Relaxed structures: ZnTiO3

In ZnTiO3, a fraction x of the Zn atoms was replaced by Mg. Every composition used one cell of 10 atoms with 2 of these sites, and the atoms and the lattice relaxed.

MgZnTi2O6 (R3), relaxed in r2SCAN (VASP):
{"group": "R3", "cell": {"a": 5.066, "c": 13.89}, "sites": [["Mg", "3a", 0, 0, 0.6453], ["O", "9b", 0.018, 0.6438, 0.4192], ["O", "9b", 0.0342, 0.3504, 0.9116], ["Ti", "3a", 0, 0, 0.1463], ["Ti", "3a", 0, 0, 0.8552], ["Zn", "3a", 0, 0, 0.3607]]}
